Cubic SiAsN from first principles

SiAsN was built from SiN2 (Pa-3) by replacing 50% of the N by As in an ordered pattern.

How was it computed?
The geometry is from r2SCAN (our DFT code, 500 eV cutoff) under symmetry constraints. Single-point runs followed with G0W0@r2SCAN (VASP). Values from PBEsol (our DFT code) and the machine-learned potential PET-OMAD-S follow a separate relaxation.

Computing times, on virtual CPUs of a shared AMD EPYC server
Method | k-points | One run
r2SCAN (our DFT code) | 8×8×8 | 90 s on 1 CPU
r2SCAN (GPAW) | 8×8×8 | not given
PBEsol (our DFT code) | 8×8×8 | 52 s on 1 CPU
SCAN (VASP) | 8×8×8 | not given
TASK (GPAW) | 8×8×8 | not given
HSE06 (our DFT code) | 4×4×4 | 57 s on 2 CPUs
DD-r2SCANH (our DFT code) | 4×4×4 | 51 s on 2 CPUs
G0W0@r2SCAN (VASP) | 4×4×4 | not given
evGW0@PBEsol (VASP) | 2×2×2 | not given
PET-OMAD-S | n/a | under 1 s on 1 CPU
One run is the wall time to compute the 12-atom cell from scratch, at fixed geometry with those k-points, plus any analysis of its bands, orbitals and charges, which differs between methods. One run of DD-r2SCANH (our DFT code) leaves out the run for its permittivity.

The G0W0@r2SCAN gap is rough, as its basis and k-mesh aren't fully converged.

Where are the atoms?
Cubic, P213 (No. 198), with a = 5.258 Å
As 4a (0.390, 0.390, 0.390)
N 4a (0.100, 0.900, 0.400)
Si 4a (0.038, 0.038, 0.038)

Si has 3 As at 2.41 and 3 N at 2.06 Å.

What does the calculation predict?
Property | r2SCAN | G0W0@r2SCAN | PBEsol | PET-OMAD-S
Band gap (eV) | 1.27 | 1.47 | 0.81 | n/a
Formation energy (eV/atom) | 0.150 | n/a | 0.030 | 0.053
Volume per atom (Å³) | 12.12 | n/a | 11.98 | 12.09
Bulk modulus (GPa) | n/a | n/a | n/a | 158
Harmonic-mean electron mass (m_e) | 0.287 | n/a | 0.274 | n/a
Harmonic-mean hole mass (m_e) | 0.36 | n/a | 0.35 | n/a

In r2SCAN the gap is indirect; the valence edge is mainly As p and N p; the conduction edge is mainly Si s and As p. The self-consistent evGW0@PBEsol in the program VASP gives a band gap of 1.29 eV. The cohesive energies that follow leave out zero-point motion and spin-orbit coupling. Auxiliary-field quantum Monte Carlo (AFQMC, in our DFT code with VASP) gives a cohesive energy of 4.08 ± 0.07 eV/atom at the r2SCAN geometry, while PBEsol gives 4.56, r2SCAN gives 3.95, Hartree-Fock gives 1.37 and the RPA on Hartree-Fock's orbitals gives 3.47.

What is known of its stability?
At 0 K, PET-OMAD-S finds no imaginary vibration at the zone centre. In r2SCAN it is unstable against its elements.